Computed properties of LaNdO3 (P3m1)

This crystal was built from LaGdO3 (P3m1; itself made from La2O3 by substitution) by replacing Gd by Eu, then replacing Eu by Nd.

The geometry is from PBEsol (VASP, 520 eV cutoff) under symmetry constraints. Single-point runs followed with the hybrid PBEsol0 (VASP). Values from the machine-learned potential MACE-MPA-0 follow a separate relaxation.

Computing times, on virtual CPUs of a shared server
Method | k-points | One run
PBEsol (VASP) | 8×8×4 | 4 min on 2 CPUs
PBEsol0 (VASP) | 4×4×2 | 4 min on 8 CPUs
MACE-MPA-0 | n/a | under 1 s on 1 CPU
One run is the wall time to compute the 5-atom cell from scratch, at fixed geometry with those k-points, plus any analysis of its bands, orbitals and charges, which differs between methods.

PBEsol: Without U the 4f levels lie too near the Fermi level. PBEsol0: An open 4f shell can settle in one of several states. The spins were started parallel, and another order may lie lower.

{"space_group": "P3m1 (No. 156)", "abc_angstrom": [3.831, 3.831, 6.017], "angles": [90, 90, 120], "sites": [["O", "1b", 0.3333, 0.6667, 0.3616], ["O", "1a", 0, 0, 0.6525], ["O", "1c", 0.6667, 0.3333, 0.0032], ["La", "1a", 0, 0, 0.2366], ["Nd", "1b", 0.3333, 0.6667, 0.7461]]}

La has 7 O at 2.34 to 2.62 Å; Nd has 7 O at 2.28 to 2.70 Å.

Property | PBEsol | PBEsol0 | MACE-MPA-0
Band gap (eV) | 0.33 | 5.72 | n/a
Formation energy (eV/atom) | −3.449 | n/a | −3.551
Spin moment per atom (μB) | 0.60 | 0.60 | n/a
Volume per atom (Å³) | 15.30 | n/a | 16.07
Bulk modulus (GPa) | n/a | n/a | 117

In PBEsol the valence edge is mainly Nd f; the conduction edge is mainly Nd f.

At 0 K, MACE-MPA-0 finds no imaginary vibration in a supercell of 40 atoms.